Monoclinic MnCoC2 from first principles

This crystal was built from NiB (Cmcm) by replacing 50% of the Ni by Co in an ordered pattern, then replacing B by C, then replacing Ni by Mn.

How was it computed?
r2SCAN: meta-GGA DFT (VASP), gave the structure
PBEsol: plane-wave DFT (VASP), relaxed for itself
PBEsol+SOC: plane-wave DFT (VASP), at the r2SCAN geometry

Computing times, on virtual CPUs of a shared AMD EPYC server
Method | k-points | One run
r2SCAN (VASP) | 15×12×12 | not given
PBEsol (VASP) | 15×12×12 | not given
PBEsol+SOC (VASP) | 15×12×12 | not given
MS-B86bl (VASP) | 15×12×12 | not given
RPA@PBEsol (VASP) | n/a | not given
PBEsol+DMFT (w2dynamics) | 16×12×12 | 13 min on 8 CPUs
One run is the wall time to compute the 4-atom cell from scratch, at fixed geometry with those k-points, plus any analysis of its bands, orbitals and charges, which differs between methods. The RPA's time for a cell covers about twenty starts of its program, on the primitive cell and several k-meshes, which count as one run. DMFT's k-points and times are for primitive cells, which can have fewer atoms, and one run covers its bands and all the iterations of its loop.

A machine-learned potential finds that this structure, once disturbed, distorts and gains at least 54 meV per atom. r2SCAN tends to overstate a metal's moments. The formation energy's elemental references include diamond-cubic C and antiferromagnetic fcc Mn. The density of states is a broadened average over interpolated bands, and can be 20% or more from the value at the Fermi level itself. The spins were started parallel, and another order may lie lower.

What does the calculation predict?
Formation energy (eV/atom): r2SCAN gives 0.494, PBEsol gives 0.417
Spin moment per atom (μB): r2SCAN gives 0.88, PBEsol gives 0.57, PBEsol+SOC gives 0.67
Volume per atom (Å³): r2SCAN gives 8.49, PBEsol gives 7.82
Density of states at E_F (states/eV per atom): r2SCAN gives 0.43, PBEsol gives 0.71, PBEsol+SOC gives 0.65

It has no band gap in r2SCAN, and the states at the Fermi level are mainly Co d and Mn d. Dynamical mean-field theory (PBEsol+DMFT in w2dynamics; U = 7.3 eV and J = 0.88 eV on Co d; U = 6 eV and J = 0.76 eV on Mn d) describes the paramagnet at 600 K. Such results depend on U and J. The paramagnet is a bad metal, in which d electrons of Mn scatter too strongly to form quasiparticles, so it has no mass enhancement. It has unscreened d moments of up to 2.4 μB.

What is known of its stability?
At 0 K, the machine-learned potential PET-OMat-S finds it unstable, with imaginary vibration in a supercell of 64 atoms (down to 68i cm⁻¹). In r2SCAN it is unstable against its elements. The RPA's numerical error is about 5 meV per atom in a crystal with a clear gap and 15 in one without (40 in a magnetic metal), or at times three times that, so it doesn't resolve smaller differences. Its formation energies count from magnetic elements whose own energies can be 0.1 to 0.2 eV per atom off. In RPA@PBEsol (VASP), at the r2SCAN geometry and so with some strain energy, this crystal's formation energy from the elements is 0.536 eV/atom.

Where are the atoms?
data_MnCoC2
_symmetry_space_group_name_H-M 'Pm'
_symmetry_Int_Tables_number 6
_cell_length_a 3.706
_cell_length_b 2.566
_cell_length_c 3.784
_cell_angle_alpha 90
_cell_angle_beta 109.28
_cell_angle_gamma 90
loop_
_atom_site_label
_atom_site_fract_x
_atom_site_fract_y
_atom_site_fract_z
C1 0.8916 0 0.4689
C2 0.1163 0.5 0.581
Mn1 0.3317 0 0.1703
Co1 0.6604 0.5 0.7799